Relaxed structures: NpSi2

A uniaxial stress strained NpSi2 along [010]. Positive strain is tensile. The atoms and the rest of the lattice relaxed, so that the only stress is the imposed one.

NpSi2 (C2/c), +1.2% uniaxial strain along [010], spin-polarized, relaxed in PBEsol:
{"group": "C2/c", "cell": {"a": 5.493, "b": 5.547, "c": 7.489, "beta": 110.99}, "sites": [["Np", "4e", 0, 0.1217, 0.25], ["Si", "8f", 0.0825, 0.376, 0.9147]]}

NpSi2 (C2/c), +2.4% uniaxial strain along [010], spin-polarized, relaxed in PBEsol:
{"group": "C2/c", "cell": {"a": 5.499, "b": 5.612, "c": 7.458, "beta": 111.12}, "sites": [["Np", "4e", 0, 0.1215, 0.25], ["Si", "8f", 0.0827, 0.3759, 0.9153]]}

NpSi2 (C2/c), +3.6% uniaxial strain along [010], spin-polarized, relaxed in PBEsol:
{"group": "C2/c", "cell": {"a": 5.504, "b": 5.678, "c": 7.428, "beta": 111.24}, "sites": [["Np", "4e", 0, 0.1213, 0.25], ["Si", "8f", 0.0829, 0.3758, 0.916]]}

NpSi2 (C2/c), +3.6% uniaxial strain along [010], other dimensions held, spin-polarized, relaxed in PBEsol:
{"group": "C2/c", "cell": {"a": 5.487, "b": 5.678, "c": 7.521, "beta": 110.86}, "sites": [["Np", "4e", 0, 0.1215, 0.25], ["Si", "8f", 0.0822, 0.3757, 0.9151]]}
